Relaxed structures: PtAl2

In PtAl2, one Pt atom in 8 was replaced by Ti, V or W. All runs used one cell of 24 atoms, in which the atoms and the lattice relaxed.

PtAl2 (Fm-3m), relaxed in TM (VASP):
{"group": "Fm-3m", "cell": {"a": 5.881}, "sites": [["Al", "8c", 0.25, 0.25, 0.25], ["Pt", "4a", 0, 0, 0]]}

PtAl2 (Fm-3m), relaxed in HISS (our DFT code):
{"group": "Fm-3m", "cell": {"a": 5.893}, "sites": [["Al", "8c", 0.25, 0.25, 0.25], ["Pt", "4a", 0, 0, 0]]}

Ti substituting for Pt in PtAl2 (Fm-3m), 1 in 8, relaxed in r2SCAN (our DFT code):
{"group": "Fm-3m", "cell": {"a": 11.916}, "sites": [["Al", "32f", 0.1237, 0.1237, 0.3763], ["Al", "32f", 0.1323, 0.1323, 0.1323], ["Pt", "4b", 0, 0, 0.5], ["Pt", "24d", 0, 0.25, 0.25], ["Ti", "4a", 0, 0, 0]]}

Ti substituting for Pt in PtAl2 (Fm-3m), 1 in 8, relaxed in PBEsol (our DFT code):
{"group": "Fm-3m", "cell": {"a": 11.89}, "sites": [["Al", "32f", 0.1239, 0.1239, 0.3761], ["Al", "32f", 0.1311, 0.1311, 0.1311], ["Pt", "4b", 0, 0, 0.5], ["Pt", "24d", 0, 0.25, 0.25], ["Ti", "4a", 0, 0, 0]]}

Ti substituting for Pt in PtAl2 (Fm-3m), 1 in 8, relaxed in TM (VASP):
{"group": "Fm-3m", "cell": {"a": 11.863}, "sites": [["Al", "32f", 0.1238, 0.1238, 0.3762], ["Al", "32f", 0.1316, 0.1316, 0.1316], ["Pt", "4b", 0, 0, 0.5], ["Pt", "24d", 0, 0.25, 0.25], ["Ti", "4a", 0, 0, 0]]}

Ti substituting for Pt in PtAl2 (Fm-3m), 1 in 8, relaxed in HSE06 (our DFT code):
{"group": "Fm-3m", "cell": {"a": 11.917}, "sites": [["Al", "32f", 0.1237, 0.1237, 0.3763], ["Al", "32f", 0.1323, 0.1323, 0.1323], ["Pt", "4b", 0, 0, 0.5], ["Pt", "24d", 0, 0.25, 0.25], ["Ti", "4a", 0, 0, 0]]}

Ti substituting for Pt in PtAl2 (Fm-3m), 1 in 8, relaxed in HISS (our DFT code):
{"group": "Fm-3m", "cell": {"a": 11.896}, "sites": [["Al", "32f", 0.1237, 0.1237, 0.3763], ["Al", "32f", 0.1329, 0.1329, 0.1329], ["Pt", "4b", 0, 0, 0.5], ["Pt", "24d", 0, 0.25, 0.25], ["Ti", "4a", 0, 0, 0]]}

V substituting for Pt in PtAl2 (Fm-3m), 1 in 8, spin-polarized, relaxed in r2SCAN (our DFT code):
{"group": "Fm-3m", "cell": {"a": 11.887}, "sites": [["Al", "32f", 0.1237, 0.1237, 0.3763], ["Al", "32f", 0.1317, 0.1317, 0.1317], ["Pt", "4b", 0, 0, 0.5], ["Pt", "24d", 0, 0.25, 0.25], ["V", "4a", 0, 0, 0]]}

V substituting for Pt in PtAl2 (Fm-3m), 1 in 8, spin-polarized, relaxed in PBEsol (our DFT code):
{"group": "Fm-3m", "cell": {"a": 11.831}, "sites": [["Al", "32f", 0.1247, 0.1247, 0.3753], ["Al", "32f", 0.1263, 0.1263, 0.1263], ["Pt", "4b", 0, 0, 0.5], ["Pt", "24d", 0, 0.25, 0.25], ["V", "4a", 0, 0, 0]]}

V substituting for Pt in PtAl2 (Fm-3m), 1 in 8, spin-polarized, relaxed in TM (VASP):
{"group": "Fm-3m", "cell": {"a": 11.799}, "sites": [["Al", "32f", 0.1248, 0.1248, 0.3752], ["Al", "32f", 0.1264, 0.1264, 0.1264], ["Pt", "4b", 0, 0, 0.5], ["Pt", "24d", 0, 0.25, 0.25], ["V", "4a", 0, 0, 0]]}

V substituting for Pt in PtAl2 (Fm-3m), 1 in 8, spin-polarized, relaxed in HSE06 (our DFT code):
{"group": "Fm-3m", "cell": {"a": 11.891}, "sites": [["Al", "32f", 0.1235, 0.1235, 0.3765], ["Al", "32f", 0.1325, 0.1325, 0.1325], ["Pt", "4b", 0, 0, 0.5], ["Pt", "24d", 0, 0.25, 0.25], ["V", "4a", 0, 0, 0]]}

V substituting for Pt in PtAl2 (Fm-3m), 1 in 8, spin-polarized, relaxed in HISS (our DFT code):
{"group": "Fm-3m", "cell": {"a": 11.873}, "sites": [["Al", "32f", 0.1233, 0.1233, 0.3767], ["Al", "32f", 0.1334, 0.1334, 0.1334], ["Pt", "4b", 0, 0, 0.5], ["Pt", "24d", 0, 0.25, 0.25], ["V", "4a", 0, 0, 0]]}

W substituting for Pt in PtAl2 (Fm-3m), 1 in 8, relaxed in r2SCAN (our DFT code):
{"group": "Fm-3m", "cell": {"a": 11.861}, "sites": [["Al", "32f", 0.1247, 0.1247, 0.3753], ["Al", "32f", 0.1264, 0.1264, 0.1264], ["Pt", "4b", 0, 0, 0.5], ["Pt", "24d", 0, 0.25, 0.25], ["W", "4a", 0, 0, 0]]}

W substituting for Pt in PtAl2 (Fm-3m), 1 in 8, relaxed in PBEsol (our DFT code):
{"group": "Fm-3m", "cell": {"a": 11.842}, "sites": [["Al", "32f", 0.1247, 0.1247, 0.3753], ["Al", "32f", 0.1262, 0.1262, 0.1262], ["Pt", "4b", 0, 0, 0.5], ["Pt", "24d", 0, 0.25, 0.25], ["W", "4a", 0, 0, 0]]}

W substituting for Pt in PtAl2 (Fm-3m), 1 in 8, relaxed in TM (VASP):
{"group": "Fm-3m", "cell": {"a": 11.813}, "sites": [["Al", "32f", 0.1247, 0.1247, 0.3753], ["Al", "32f", 0.1265, 0.1265, 0.1265], ["Pt", "4b", 0, 0, 0.5], ["Pt", "24d", 0, 0.25, 0.25], ["W", "4a", 0, 0, 0]]}

W substituting for Pt in PtAl2 (Fm-3m), 1 in 8, relaxed in HSE06 (our DFT code):
{"group": "Fm-3m", "cell": {"a": 11.862}, "sites": [["Al", "32f", 0.1247, 0.1247, 0.3753], ["Al", "32f", 0.1261, 0.1261, 0.1261], ["Pt", "4b", 0, 0, 0.5], ["Pt", "24d", 0, 0.25, 0.25], ["W", "4a", 0, 0, 0]]}

W substituting for Pt in PtAl2 (Fm-3m), 1 in 8, relaxed in HISS (our DFT code):
{"group": "Fm-3m", "cell": {"a": 11.84}, "sites": [["Al", "32f", 0.1247, 0.1247, 0.3753], ["Al", "32f", 0.1263, 0.1263, 0.1263], ["Pt", "4b", 0, 0, 0.5], ["Pt", "24d", 0, 0.25, 0.25], ["W", "4a", 0, 0, 0]]}
